Relaxed structures: TiTaCo2

In TiTaCo2, every Ta atom was replaced by V or Nb. Each began in the structure of TiTaCo2, and the atoms and the lattice relaxed within its symmetry.

TiVCo2 (Pmm2), held on the lattice of TiTaCo2, spin-polarized, relaxed in PBE (VASP):
{"group": "Pmm2", "cell": {"a": 2.812, "b": 4.242, "c": 4.608}, "sites": [["Co", "1c", 0.5, 0, 0.1892], ["Co", "1d", 0.5, 0.5, 0.8029], ["Ti", "1b", 0, 0.5, 0.2718], ["V", "1a", 0, 0, 0.7361]]}
